Relaxed structures: RuSi

In RuSi, every Ru atom was replaced by W or Os. Each began in the structure of RuSi, and the atoms and the lattice relaxed within its symmetry.

RuSi (Pm-3m), relaxed in revPBE (Quantum ESPRESSO):
{"group": "Pm-3m", "cell": {"a": 2.943}, "sites": [["Ru", "1a", 0, 0, 0], ["Si", "1b", 0.5, 0.5, 0.5]]}

WSi (Pm-3m), unstable to distortion according to a learned potential, relaxed in revPBE (Quantum ESPRESSO):
{"group": "Pm-3m", "cell": {"a": 3.064}, "sites": [["Si", "1b", 0.5, 0.5, 0.5], ["W", "1a", 0, 0, 0]]}

OsSi (Pm-3m), relaxed in revPBE (Quantum ESPRESSO):
{"group": "Pm-3m", "cell": {"a": 2.963}, "sites": [["Os", "1a", 0, 0, 0], ["Si", "1b", 0.5, 0.5, 0.5]]}

WSi (Pm-3m), held on the lattice of RuSi, relaxed in revPBE (Quantum ESPRESSO):
{"group": "Pm-3m", "cell": {"a": 2.943}, "sites": [["Si", "1b", 0.5, 0.5, 0.5], ["W", "1a", 0, 0, 0]]}

WSi (Pm-3m), held on the lattice of RuSi, relaxed in r2SCAN (our DFT code):
{"group": "Pm-3m", "cell": {"a": 2.912}, "sites": [["Si", "1b", 0.5, 0.5, 0.5], ["W", "1a", 0, 0, 0]]}
